Relaxed structures: VMoO5

A uniaxial stress strained a sheet of VMoO5 in its plane, at right angles to a shortest lattice vector. Positive strain is tensile. The atoms and the rest of the lattice relaxed, so that the only stress is the imposed one.

A sheet of VMoO5, spin-polarized, relaxed in PBEsol:
14
Lattice="0 6.5762 0 -6.5762 0 0 0 0 19.1633" pbc="T T F"
O 0 3.288 6.446
V 0 3.288 8.009
O -6.53 1.442 8.549
O -1.847 3.242 8.549
O -4.73 3.334 8.549
O -0.046 5.135 8.549
Mo 0 0 9.582
Mo -3.288 3.288 9.582
O -1.442 0.046 10.614
O -3.334 1.847 10.614
O -3.242 4.73 10.614
O -5.135 6.53 10.614
V -3.288 0 11.154
O -3.288 0 12.718

A sheet of VMoO5, spin-polarized, relaxed in r2SCAN (doubtful):
14
Lattice="0 6.6412 0 -6.6412 0 0 0 0 19.1633" pbc="T T F"
O 0 3.321 6.421
V 0 3.321 7.98
O -0.043 1.438 8.562
O -4.758 3.278 8.562
O -1.883 3.364 8.562
O -6.598 5.203 8.562
Mo 0 0 9.582
Mo -3.321 3.321 9.582
O -5.203 0.043 10.602
O -3.278 1.883 10.602
O -3.364 4.758 10.602
O -1.438 6.598 10.602
V -3.321 0 11.183
O -3.321 0 12.742

A sheet of VMoO5, -2% uniaxial strain in its plane, at right angles to a shortest lattice vector, spin-polarized, relaxed in PBEsol:
14
Lattice="-0.0068 6.5584 0 -6.4446 0.0064 0 0 0 19.1633" pbc="T T F"
O -0.003 3.279 6.429
V -0.003 3.279 7.993
O -6.227 1.436 8.503
O -0.224 5.129 8.503
O -1.811 3.061 8.588
O -4.641 3.504 8.588
Mo 0 0 9.53
Mo -3.226 3.282 9.633
O -1.415 0.221 10.575
O -5.036 6.343 10.575
O -3.443 1.853 10.66
O -3.008 4.712 10.66
V -3.222 0.003 11.171
O -3.222 0.003 12.735

A sheet of VMoO5, -2% uniaxial strain in its plane, at right angles to a shortest lattice vector, spin-polarized, relaxed in r2SCAN (doubtful):
14
Lattice="-0.0111 6.4842 0 -6.3606 0.0107 0 0 0 19.1633" pbc="T T F"
O -0.006 3.242 6.398
V -0.006 3.242 7.958
O -5.953 1.398 8.517
O -0.419 5.097 8.517
O -1.812 2.835 8.605
O -4.56 3.66 8.605
Mo 0 0 9.53
Mo -3.186 3.247 9.633
O -1.374 0.413 10.558
O -3.594 1.86 10.646
O -2.778 4.635 10.646
O -4.998 6.082 10.558
V -3.18 0.005 11.206
O -3.18 0.005 12.765

A sheet of VMoO5, -1% uniaxial strain in its plane, at right angles to a shortest lattice vector, spin-polarized, relaxed in PBEsol:
14
Lattice="-0.0022 6.5698 0 -6.5104 0.0021 0 0 0 19.1633" pbc="T T F"
O -0.001 3.285 6.437
V -0.001 3.285 8.001
O -6.357 1.438 8.525
O -0.156 5.134 8.525
O -1.828 3.131 8.57
O -4.685 3.441 8.57
Mo 0 0 9.555
Mo -3.256 3.286 9.609
O -1.429 0.155 10.593
O -3.41 1.85 10.638
O -3.103 4.722 10.638
O -5.084 6.417 10.593
V -3.255 0.001 11.163
O -3.255 0.001 12.726

A sheet of VMoO5, -1% uniaxial strain in its plane, at right angles to a shortest lattice vector, spin-polarized, relaxed in r2SCAN (doubtful):
14
Lattice="-0.0057 6.4899 0 -6.4255 0.0055 0 0 0 19.1633" pbc="T T F"
O -0.003 3.245 6.407
V -0.003 3.245 7.966
O -6.04 1.398 8.54
O -0.391 5.097 8.54
O -1.829 2.859 8.587
O -4.602 3.636 8.587
Mo 0 0 9.554
Mo -3.216 3.248 9.609
O -1.386 0.388 10.576
O -3.601 1.855 10.623
O -2.83 4.641 10.623
O -5.045 6.107 10.576
V -3.213 0.003 11.197
O -3.213 0.003 12.756

A sheet of VMoO5, +1% uniaxial strain in its plane, at right angles to a shortest lattice vector, spin-polarized, relaxed in PBEsol:
14
Lattice="0.0006 6.5557 0 -6.6419 -0.0007 0 0 0 19.1633" pbc="T T F"
O 0 3.278 6.457
V 0 3.278 8.02
O -4.773 3.298 8.523
O -1.868 3.257 8.523
O -6.621 1.441 8.586
O -0.02 5.114 8.586
Mo -3.321 3.278 9.543
Mo 0 0 9.62
O -1.452 0.02 10.64
O -3.342 1.836 10.577
O -3.3 4.719 10.577
O -5.189 6.535 10.64
V -3.321 0 11.143
O -3.321 0 12.706

A sheet of VMoO5, +1% uniaxial strain in its plane, at right angles to a shortest lattice vector, spin-polarized, relaxed in r2SCAN (doubtful):
14
Lattice="0.0017 6.4958 0 -6.5554 -0.0017 0 0 0 19.1633" pbc="T T F"
O 0.001 3.248 6.423
V 0.001 3.248 7.982
O -1.868 2.913 8.546
O -4.686 3.581 8.546
O -6.221 1.403 8.591
O -0.333 5.091 8.591
Mo 0 0 9.608
Mo -3.277 3.247 9.555
O -1.409 0.334 10.617
O -3.611 1.843 10.572
O -2.943 4.651 10.572
O -5.144 6.16 10.617
V -3.278 -0.001 11.181
O -3.278 -0.001 12.74

A sheet of VMoO5, +2% uniaxial strain in its plane, at right angles to a shortest lattice vector, spin-polarized, relaxed in PBEsol:
14
Lattice="0.0001 6.5288 0 -6.7077 -0.0001 0 0 0 19.1633" pbc="T T F"
O 0 3.264 6.468
V 0 3.264 8.031
O -4.817 3.265 8.497
O -1.891 3.264 8.497
O 0 1.441 8.624
O 0 5.088 8.624
Mo -3.354 3.264 9.503
Mo 0 0 9.66
O -3.354 1.824 10.539
O -3.354 4.705 10.539
O -5.245 0 10.666
O -1.463 0 10.666
V -3.354 0 11.132
O -3.354 0 12.695

A sheet of VMoO5, +2% uniaxial strain in its plane, at right angles to a shortest lattice vector, spin-polarized, relaxed in r2SCAN (doubtful):
14
Lattice="0 6.6529 0 -6.6203 0 0 0 0 19.1633" pbc="T T F"
O 0 3.326 6.418
V 0 3.326 7.977
O 0 1.438 8.546
O 0 5.215 8.546
O -4.746 3.326 8.575
O -1.874 3.326 8.575
Mo 0 0 9.565
Mo -3.31 3.326 9.598
O -5.184 0 10.588
O -1.436 0 10.588
O -3.31 1.888 10.618
O -3.31 4.764 10.618
V -3.31 0 11.186
O -3.31 0 12.745

A sheet of VMoO5, +2% uniaxial strain in its plane, at right angles to a shortest lattice vector, other dimensions held, spin-polarized, relaxed in PBEsol:
14
Lattice="0 6.5762 0 -6.7077 0 0 0 0 19.1633" pbc="T T F"
O 0 3.288 6.482
V 0 3.288 8.044
O -4.819 3.288 8.521
O -1.888 3.288 8.521
O 0 1.449 8.612
O 0 5.128 8.612
Mo -3.354 3.288 9.525
Mo 0 0 9.638
O -5.242 0 10.642
O -1.465 0 10.642
O -3.354 1.84 10.551
O -3.354 4.737 10.551
V -3.354 0 11.119
O -3.354 0 12.681

A sheet of VMoO5, +2% uniaxial strain in its plane, at right angles to a shortest lattice vector, other dimensions held, spin-polarized, relaxed in r2SCAN (doubtful):
14
Lattice="0 6.4905 0 -6.6203 0 0 0 0 19.1633" pbc="T T F"
O 0 3.245 6.37
V 0 3.245 7.93
O -4.732 3.245 8.474
O -1.888 3.245 8.474
O 0 1.418 8.611
O 0 5.072 8.611
Mo -3.31 3.245 9.509
Mo 0 0 9.655
O -3.31 1.827 10.552
O -3.31 4.664 10.552
O -5.198 0 10.689
O -1.422 0 10.689
V -3.31 0 11.233
O -3.31 0 12.794
